Relaxed structures: Sc4S3

One point defect at a time was put into Sc4S3: S vacancy (site 1 of 2); Sc vacancy (4-fold site). The perfect cell has 28 atoms. Its lattice was held, and the atoms relaxed.

Sc4S3 (Cmmm), relaxed in r2SCAN:
{"group": "Cmmm", "cell": {"a": 7.229, "b": 10.197, "c": 3.637}, "sites": [["S", "2c", 0, 0.5, 0.5], ["S", "4e", 0.25, 0.25, 0], ["Sc", "4g", 0.2497, 0, 0], ["Sc", "4j", 0, 0.2503, 0.5]]}

Sc4S3 (Cmmm), relaxed in r2SCAN+D3(BJ):
{"group": "Cmmm", "cell": {"a": 7.181, "b": 10.137, "c": 3.616}, "sites": [["S", "2c", 0, 0.5, 0.5], ["S", "4e", 0.25, 0.25, 0], ["Sc", "4g", 0.2485, 0, 0], ["Sc", "4j", 0, 0.2497, 0.5]]}

A neutral S vacancy (site 1 of 2) in Sc4S3 (Cmmm), 28-atom cell, relaxed in r2SCAN:
{"group": "Fmmm", "cell": {"a": 7.275, "b": 14.457, "c": 20.395}, "sites": [["S", "4b", 0, 0, 0.5], ["S", "8c", 0, 0.25, 0.25], ["S", "32p", 0.2494, 0.1244, 0.1248], ["Sc", "8i", 0, 0, 0.1164], ["Sc", "8i", 0, 0, 0.3769], ["Sc", "16k", 0.25, 0.1247, 0.25], ["Sc", "16m", 0, 0.2497, 0.1235], ["Sc", "16o", 0.2484, 0.1266, 0.5]]}

A neutral S vacancy (site 1 of 2) in Sc4S3 (Cmmm), 28-atom cell, relaxed in PBEsol:
{"group": "Fmmm", "cell": {"a": 7.2, "b": 14.276, "c": 20.198}, "sites": [["S", "4b", 0, 0, 0.5], ["S", "8c", 0, 0.25, 0.25], ["S", "32p", 0.2491, 0.1245, 0.1247], ["Sc", "8i", 0, 0, 0.1189], ["Sc", "8i", 0, 0, 0.3774], ["Sc", "16k", 0.25, 0.1256, 0.25], ["Sc", "16m", 0, 0.2499, 0.3748], ["Sc", "16o", 0.2479, 0.1257, 0.5]]}

A neutral S vacancy (site 1 of 2) in Sc4S3 (Cmmm), 28-atom cell, relaxed in r2SCAN+D3(BJ):
{"group": "Fmmm", "cell": {"a": 7.231, "b": 14.362, "c": 20.274}, "sites": [["S", "4b", 0, 0, 0.5], ["S", "8c", 0, 0.25, 0.25], ["S", "32p", 0.2494, 0.1244, 0.1248], ["Sc", "8i", 0, 0, 0.1159], ["Sc", "8i", 0, 0, 0.3767], ["Sc", "16k", 0.25, 0.124, 0.25], ["Sc", "16m", 0, 0.2497, 0.1233], ["Sc", "16o", 0.2492, 0.1268, 0.5]]}

A neutral Sc vacancy (4-fold site) in Sc4S3 (Cmmm), 28-atom cell, relaxed in r2SCAN:
{"group": "Fmm2", "cell": {"a": 7.275, "b": 20.395, "c": 14.457}, "sites": [["S", "8b", 0.25, 0.25, 0.0007], ["S", "8c", 0, 0.1221, 0.1242], ["S", "8c", 0, 0.1243, 0.8752], ["S", "8c", 0, 0.1245, 0.6249], ["S", "8c", 0, 0.1253, 0.3746], ["S", "8d", 0.2487, 0, 0.7493], ["Sc", "4a", 0, 0, 0.3757], ["Sc", "4a", 0, 0, 0.6267], ["Sc", "4a", 0, 0, 0.8751], ["Sc", "8c", 0, 0.2497, 0.875], ["Sc", "8c", 0, 0.2497, 0.1259], ["Sc", "16e", 0.2482, 0.1247, 0.2491], ["Sc", "16e", 0.2499, 0.1259, 0.5002]]}

A neutral Sc vacancy (4-fold site) in Sc4S3 (Cmmm), 28-atom cell, relaxed in PBEsol:
{"group": "Fmm2", "cell": {"a": 7.2, "b": 20.198, "c": 14.276}, "sites": [["S", "8b", 0.25, 0.25, 0.0011], ["S", "8c", 0, 0.1212, 0.1245], ["S", "8c", 0, 0.1244, 0.8751], ["S", "8c", 0, 0.1248, 0.625], ["S", "8c", 0, 0.1252, 0.3748], ["S", "8d", 0.2493, 0, 0.2482], ["Sc", "4a", 0, 0, 0.3741], ["Sc", "4a", 0, 0, 0.6274], ["Sc", "4a", 0, 0, 0.8741], ["Sc", "8c", 0, 0.2493, 0.1253], ["Sc", "8c", 0, 0.2498, 0.8761], ["Sc", "16e", 0.2484, 0.1239, 0.2493], ["Sc", "16e", 0.2496, 0.1265, 0.0003]]}

A neutral Sc vacancy (4-fold site) in Sc4S3 (Cmmm), 28-atom cell, relaxed in r2SCAN+D3(BJ):
{"group": "Fmm2", "cell": {"a": 7.231, "b": 20.274, "c": 14.362}, "sites": [["S", "8b", 0.25, 0.25, 0.0009], ["S", "8c", 0, 0.121, 0.124], ["S", "8c", 0, 0.1243, 0.8751], ["S", "8c", 0, 0.1248, 0.625], ["S", "8c", 0, 0.1252, 0.3747], ["S", "8d", 0.2491, 0, 0.749], ["Sc", "4a", 0, 0, 0.3761], ["Sc", "4a", 0, 0, 0.6259], ["Sc", "4a", 0, 0, 0.8756], ["Sc", "8c", 0, 0.2493, 0.1268], ["Sc", "8c", 0, 0.2497, 0.8744], ["Sc", "16e", 0.2479, 0.125, 0.2491], ["Sc", "16e", 0.2499, 0.1255, 0.5002]]}
